Relaxed structures: Mo2Fe

Films of Mo2Fe with (001) faces were cut to different thicknesses. Each has the bulk's composition, and bare surfaces. Indices refer to the conventional cell of the ordered crystal (Fmmm). On the cubic axes of the simpler crystal in which Fe and Mo aren't told apart, (001) is of the type {110}. The in-plane lattice was held at the bulk's, and all atoms relaxed.

Mo2Fe (Fmmm), spin-polarized, relaxed in PBE (Quantum ESPRESSO):
{"group": "Fmmm", "cell": {"a": 3.145, "b": 4.278, "c": 12.902}, "sites": [["Fe", "4a", 0, 0, 0], ["Mo", "8i", 0, 0, 0.3384]]}

The (001) surface of Mo2Fe (Fmmm), 6.4 Å film, spin-polarized, relaxed in PBE (Quantum ESPRESSO):
3
Lattice="2.6547 -0.0022 0 -0.7901 2.5344 0 0 0 17.1492" pbc="T T F"
Mo 0 0 6.521
Fe 0.932 1.266 8.575
Mo 0 0 10.628

The (001) surface of Mo2Fe (Fmmm), 12.9 Å film, spin-polarized, relaxed in PBE (Quantum ESPRESSO):
6
Lattice="2.6547 -0.0022 0 -0.7901 2.5344 0 0 0 23.5816" pbc="T T F"
Mo 0 0 6.511
Fe 0.932 1.266 8.55
Mo 0 0 10.648
Mo 0.932 1.266 12.934
Fe 0 0 15.031
Mo 0.932 1.266 17.071

The (001) surface of Mo2Fe (Fmmm), 19.3 Å film, spin-polarized, relaxed in PBE (Quantum ESPRESSO):
9
Lattice="2.6547 -0.0022 0 -0.7901 2.5344 0 0 0 30.014" pbc="T T F"
Mo 0 0 6.498
Fe 0.932 1.266 8.541
Mo 0 0 10.643
Mo 0.932 1.266 12.925
Fe 0 0 15.007
Mo 0.932 1.266 17.089
Mo 0 0 19.372
Fe 0.932 1.266 21.473
Mo 0 0 23.516
